Relaxed structures: Sb2Te3

Hydrostatic pressure was applied to Sb2Te3. The atoms and the lattice relaxed at each pressure.

Sb2Te3 (C2/m), at 1 GPa, relaxed in PBE+D3(BJ) (VASP):
{"group": "C2/m", "cell": {"a": 15.042, "b": 4.217, "c": 9.473, "beta": 94.24}, "sites": [["Sb", "4i", 0.0206, 0, 0.7919], ["Sb", "4i", 0.2275, 0, 0.1995], ["Te", "4i", 0.0734, 0.5, 0.3734], ["Te", "4i", 0.134, 0.5, 0.9954], ["Te", "4i", 0.1731, 0, 0.6237]]}

Sb2Te3 (C2/m), at 4 GPa, relaxed in PBE+D3(BJ) (VASP):
{"group": "C2/m", "cell": {"a": 14.862, "b": 4.129, "c": 9.135, "beta": 92.53}, "sites": [["Sb", "4i", 0.0226, 0, 0.8015], ["Sb", "4i", 0.225, 0, 0.2102], ["Te", "4i", 0.0704, 0.5, 0.374], ["Te", "4i", 0.1344, 0.5, 0.999], ["Te", "4i", 0.1732, 0, 0.6139]]}
